Relaxed structures: MgHfHg6

A uniaxial stress strained MgHfHg6 along [0001]. Positive strain is tensile. The atoms and the rest of the lattice relaxed, so that the only stress is the imposed one.

MgHfHg6 (P-6m2), unstable to distortion according to a learned potential, relaxed in r2SCAN (VASP):
{"group": "P-6m2", "cell": {"a": 6.428, "c": 4.808}, "sites": [["Hf", "1e", "2/3", "1/3", 0], ["Hg", "3j", 0.1624, 0.3247, 0], ["Hg", "3k", 0.5039, 0.0078, 0.5], ["Mg", "1b", 0, 0, 0.5]]}

MgHfHg6 (P-6m2), -0.75% uniaxial strain along [0001], relaxed in r2SCAN (VASP):
{"group": "P-6m2", "cell": {"a": 6.449, "c": 4.772}, "sites": [["Hf", "1e", "2/3", "1/3", 0], ["Hg", "3j", 0.1622, 0.3243, 0], ["Hg", "3k", 0.5038, 0.0077, 0.5], ["Mg", "1b", 0, 0, 0.5]]}

MgHfHg6 (P-6m2), -0.75% uniaxial strain along [0001], relaxed in PBE (VASP):
{"group": "P-6m2", "cell": {"a": 6.505, "c": 4.863}, "sites": [["Hf", "1e", "2/3", "1/3", 0], ["Hg", "3j", 0.1625, 0.325, 0], ["Hg", "3k", 0.5043, 0.0086, 0.5], ["Mg", "1b", 0, 0, 0.5]]}

MgHfHg6 (P-6m2), -1.5% uniaxial strain along [0001], relaxed in r2SCAN (VASP):
{"group": "P-6m2", "cell": {"a": 6.47, "c": 4.736}, "sites": [["Hf", "1e", "2/3", "1/3", 0], ["Hg", "3j", 0.162, 0.324, 0], ["Hg", "3k", 0.5038, 0.0076, 0.5], ["Mg", "1b", 0, 0, 0.5]]}

MgHfHg6 (P-6m2), -1.5% uniaxial strain along [0001], relaxed in PBE (VASP):
{"group": "P-6m2", "cell": {"a": 6.527, "c": 4.826}, "sites": [["Hf", "1e", "2/3", "1/3", 0], ["Hg", "3j", 0.1623, 0.3246, 0], ["Hg", "3k", 0.5043, 0.0086, 0.5], ["Mg", "1b", 0, 0, 0.5]]}

MgHfHg6 (P-6m2), -2.25% uniaxial strain along [0001], relaxed in r2SCAN (VASP):
{"group": "P-6m2", "cell": {"a": 6.491, "c": 4.7}, "sites": [["Hf", "1e", "2/3", "1/3", 0], ["Hg", "3j", 0.1618, 0.3236, 0], ["Hg", "3k", 0.5037, 0.0075, 0.5], ["Mg", "1b", 0, 0, 0.5]]}

MgHfHg6 (P-6m2), -2.25% uniaxial strain along [0001], relaxed in PBE (VASP):
{"group": "P-6m2", "cell": {"a": 6.548, "c": 4.789}, "sites": [["Hf", "1e", "2/3", "1/3", 0], ["Hg", "3j", 0.1621, 0.3242, 0], ["Hg", "3k", 0.5043, 0.0085, 0.5], ["Mg", "1b", 0, 0, 0.5]]}

MgHfHg6 (P-6m2), -2.25% uniaxial strain along [0001], other dimensions held, relaxed in r2SCAN (VASP):
{"group": "P-6m2", "cell": {"a": 6.428, "c": 4.7}, "sites": [["Hf", "1e", "2/3", "1/3", 0], ["Hg", "3j", 0.1619, 0.3237, 0], ["Hg", "3k", 0.5033, 0.0066, 0.5], ["Mg", "1b", 0, 0, 0.5]]}

MgHfHg6 (P-6m2), -2.25% uniaxial strain along [0001], other dimensions held, relaxed in PBE (VASP):
{"group": "P-6m2", "cell": {"a": 6.484, "c": 4.789}, "sites": [["Hf", "1e", "2/3", "1/3", 0], ["Hg", "3j", 0.1622, 0.3244, 0], ["Hg", "3k", 0.5038, 0.0075, 0.5], ["Mg", "1b", 0, 0, 0.5]]}
